Relaxed structures: Sn2ZrTiO6

The crystal structure of Sn2ZrTiO6 was changed from Pmm2 to P4mm or R3m. The composition was held, and the atoms and the lattice relaxed within each structure's symmetry.

Sn2ZrTiO6 (P4mm), unstable to distortion according to a learned potential, relaxed in r2SCAN (VASP):
{"group": "P4mm", "cell": {"a": 5.566, "c": 4.435}, "sites": [["O", "1a", 0, 0, 0.1476], ["O", "1b", 0.5, 0.5, 0.0939], ["O", "4d", 0.2424, 0.2424, 0.6544], ["Sn", "2c", 0, 0.5, 0.9579], ["Ti", "1a", 0, 0, 0.5359], ["Zr", "1b", 0.5, 0.5, 0.5283]]}

Sn2ZrTiO6 (R3m), relaxed in r2SCAN (VASP):
{"group": "R3m", "cell": {"a": 5.749, "c": 14.265}, "sites": [["O", "9b", 0.0092, 0.5046, 0.7619], ["O", "9b", 0.028, 0.514, 0.2561], ["Sn", "3a", 0, 0, 0.2055], ["Sn", "3a", 0, 0, 0.7025], ["Ti", "3a", 0, 0, 0.4858], ["Zr", "3a", 0, 0, 0.9844]]}
